Relaxed structures: Sn3Si5C3Ge5

One point defect at a time was put into Sn3Si5C3Ge5: Si vacancy (site 2 of 5); C-on-Ge antisite (site 2 of 5). The perfect cell has 32 atoms. Its lattice was held, and the atoms relaxed.

A neutral Si vacancy (site 2 of 5) in Sn3Si5C3Ge5 (Pm), 32-atom cell, relaxed in r2SCAN (doubtful: the result may have an error that comes from the set-up or the analysis):
31
Lattice="0 -7.5217 0 -6.5885 3.7608 0.0028 2.2014 -3.7608 -12.3687" pbc="T T T"
Si -0.956 -1.88 -11.826
Ge -4.571 -3.745 -10.123
Ge -4.571 -0.016 -10.123
C -0.902 -1.88 -9.909
C -0.872 -5.641 -9.541
Sn -2.993 -5.641 -9.265
Si -0.163 -7.373 -9.17
Si -0.163 -3.91 -9.17
Sn -3.003 -1.88 -9.242
C -0.045 -7.531 -7.292
C -0.045 -3.752 -7.292
C -3.313 -5.641 -7.105
C -3.266 -1.88 -7.091
Sn 1.06 -9.402 -6.592
Sn 1.075 -5.641 -6.558
Sn -2.195 -7.503 -6.464
Sn -2.195 -3.78 -6.464
Ge -2.189 -3.758 -3.885
Ge -2.189 -0.003 -3.885
Ge -5.529 1.88 -3.926
Ge -5.479 -1.88 -3.836
Si -1.115 -5.641 -3.055
Si -4.365 -3.807 -3.028
Si -1.116 -1.88 -3.029
Si -4.365 0.046 -3.028
Ge -1.111 -5.641 -0.689
Ge -1.548 -1.88 -0.69
Ge -4.304 -3.875 -0.624
Ge -4.304 0.114 -0.624
Si -0.034 -3.662 -0.059
Si -0.034 -0.099 -0.059

A neutral Si vacancy (site 2 of 5) in Sn3Si5C3Ge5 (Pm), 32-atom cell, relaxed in PBEsol (doubtful: the result may have an error that comes from the set-up or the analysis):
31
Lattice="0 -7.4638 0 -6.5855 3.7319 0.0058 2.206 -3.7319 -12.3612" pbc="T T T"
Si -0.944 -1.866 -11.804
Ge -4.587 -3.721 -10.154
Ge -4.587 -0.01 -10.154
C -0.887 -1.866 -9.88
C -0.869 -5.598 -9.544
Sn -2.986 -5.598 -9.261
Si -0.177 -7.343 -9.169
Si -0.177 -3.852 -9.169
Sn -3.004 -1.866 -9.24
C -0.042 -7.476 -7.289
C -0.042 -3.72 -7.289
C -3.316 -5.598 -7.102
C -3.271 -1.866 -7.093
Sn 1.061 -9.33 -6.576
Sn 1.072 -5.598 -6.566
Sn -2.191 -7.446 -6.47
Sn -2.191 -3.749 -6.47
Ge -2.181 -3.72 -3.891
Ge -2.181 -0.012 -3.891
Ge -5.527 1.866 -3.898
Ge -5.468 -1.866 -3.84
Si -1.106 -5.598 -3.052
Si -4.345 -3.775 -3.003
Si -1.11 -1.866 -2.979
Si -4.345 0.043 -3.003
Ge -1.102 -5.598 -0.68
Ge -4.246 -3.767 -0.589
Ge -1.667 -1.866 -0.644
Ge -4.246 0.035 -0.589
Si -0.015 -3.595 -0.105
Si -0.015 -0.137 -0.105

A neutral C-on-Ge antisite (site 2 of 5) in Sn3Si5C3Ge5 (Pm), 32-atom cell, relaxed in r2SCAN:
32
Lattice="0 -7.5217 0 -6.5885 3.7608 0.0028 2.2014 -3.7608 -12.3687" pbc="T T T"
Si -1.133 -5.426 -12.011
Si -1.133 -2.096 -12.011
Ge -4.577 -3.761 -10.142
Ge -4.573 0 -10.106
C -1.011 -5.493 -10.044
C -1.011 -2.028 -10.044
Si -0.227 -7.522 -9.315
Si -0.22 -3.761 -9.295
Sn -3.095 -5.632 -9.243
Sn -3.095 -1.89 -9.243
C -0.116 -7.522 -7.373
C -0.106 -3.761 -7.382
C -3.294 -5.642 -7.082
C -3.294 -1.88 -7.082
Sn 1.056 -9.425 -6.576
Sn 1.056 -5.618 -6.576
Sn -2.255 -7.522 -6.404
Sn -2.219 -3.761 -6.441
Ge -2.175 -3.761 -3.854
Ge -5.44 -1.813 -3.745
Ge -2.259 0 -3.746
Ge -5.44 1.813 -3.745
Si -1.089 -5.644 -3.033
Si -4.347 -3.761 -2.974
Si -1.089 -1.878 -3.033
Si -4.338 0 -2.544
Ge -1.104 -5.615 -0.684
Ge -1.104 -1.907 -0.684
Ge -4.267 -3.761 -0.538
C -4.286 0 -0.456
Si -6.536 -3.761 -0.032
Si -6.265 0 -0.045

A neutral C-on-Ge antisite (site 2 of 5) in Sn3Si5C3Ge5 (Pm), 32-atom cell, relaxed in PBEsol:
32
Lattice="0 -7.4638 0 -6.5855 3.7319 0.0058 2.206 -3.7319 -12.3612" pbc="T T T"
Si -1.114 -5.379 -11.983
Si -1.114 -2.085 -11.983
Ge -4.591 -3.732 -10.146
Ge -4.594 0 -10.121
C -0.997 -5.475 -10.021
C -0.997 -1.989 -10.021
Si -0.256 -7.464 -9.318
Si -0.231 -3.732 -9.282
Sn -3.089 -5.596 -9.236
Sn -3.089 -1.868 -9.236
C -0.122 -7.464 -7.372
C -0.106 -3.732 -7.374
C -3.302 -5.6 -7.08
C -3.302 -1.864 -7.08
Sn 1.051 -9.349 -6.582
Sn 1.051 -5.578 -6.582
Sn -2.258 -7.464 -6.401
Sn -2.221 -3.732 -6.445
Ge -2.174 -3.732 -3.865
Ge -5.43 -1.788 -3.743
Ge -2.274 0 -3.742
Ge -5.43 1.788 -3.743
Si -1.082 -5.601 -3.032
Si -4.339 -3.732 -2.971
Si -1.082 -1.863 -3.032
Si -4.331 0 -2.5
Ge -1.102 -5.557 -0.682
Ge -1.102 -1.907 -0.682
Ge -4.24 -3.732 -0.536
C -4.254 0 -0.429
Si -6.517 -3.732 -0.052
Si -6.226 0 -0.048
